Crystal record: Sn2Zn4SeTe5 (P3m1)

This crystal was modelled from Sn2Ge4SeTe5 (P3m1; itself made from GeTe by substitution) by replacing Ge by Zn.

Method
Our DFT code relaxed the cell in PBEsol, with our DFT code's soft PAW datasets, plane waves to 420 eV, Gaussian smearing of 0.1 eV. A copy was also relaxed with r2SCAN (our DFT code).

Computing times, on virtual CPUs of a shared AMD EPYC server
Method | k-points | One run
PBEsol (our DFT code) | 8×8×2 | 80 s on 1 CPU
r2SCAN (our DFT code) | 8×8×2 | 58 s on 1 CPU
TASK (VASP) | 8×8×2 | not given
HSE06 (VASP) | 5×5×1 | not given
One run is the wall time to compute the 12-atom cell from scratch, at fixed geometry with those k-points, plus any analysis of its bands, orbitals and charges, which differs between methods.

A machine-learned potential finds that this structure, once disturbed, distorts and gains at least 84 meV per atom.

Structure
The crystal is trigonal (P3m1). Its primitive cell in fractional coordinates:
a, b, c = 4.096, 4.096, 20.215 Å; α, β, γ = 90°, 90°, 120°
Zn 0 0 0.9862
Zn 0 0 0.5197
Zn 0.3333 0.6667 0.6769
Zn 0.6667 0.3333 0.8307
Se 0.6667 0.3333 0.0602
Sn 0.3333 0.6667 0.1433
Sn 0.6667 0.3333 0.3416
Te 0 0 0.2454
Te 0.3333 0.6667 0.4367
Te 0.6667 0.3333 0.5922
Te 0 0 0.7533
Te 0.3333 0.6667 0.9139

Properties
Property | PBEsol | r2SCAN
Formation energy (eV/atom) | −0.226 | −0.262
Volume per atom (Å³) | 24.48 | 25.41
Bulk modulus (GPa) | 58 | n/a
Shear modulus (GPa) | 22 | n/a
Debye temperature from elasticity (K) | 205 | n/a
Highest TO phonon at Γ (cm⁻¹) | 158 | 158

It has no band gap in PBEsol. Local-orbital rev-vdW-DF2 in the program CP2K has no result, as it failed a test of convergence. The hybrid HISS in our DFT code has no result, as its relaxation didn't settle in 14 steps.

Stability
At 0 K, PBEsol finds no imaginary vibration at the zone centre, though r2SCAN finds a vibration that is very soft or unstable.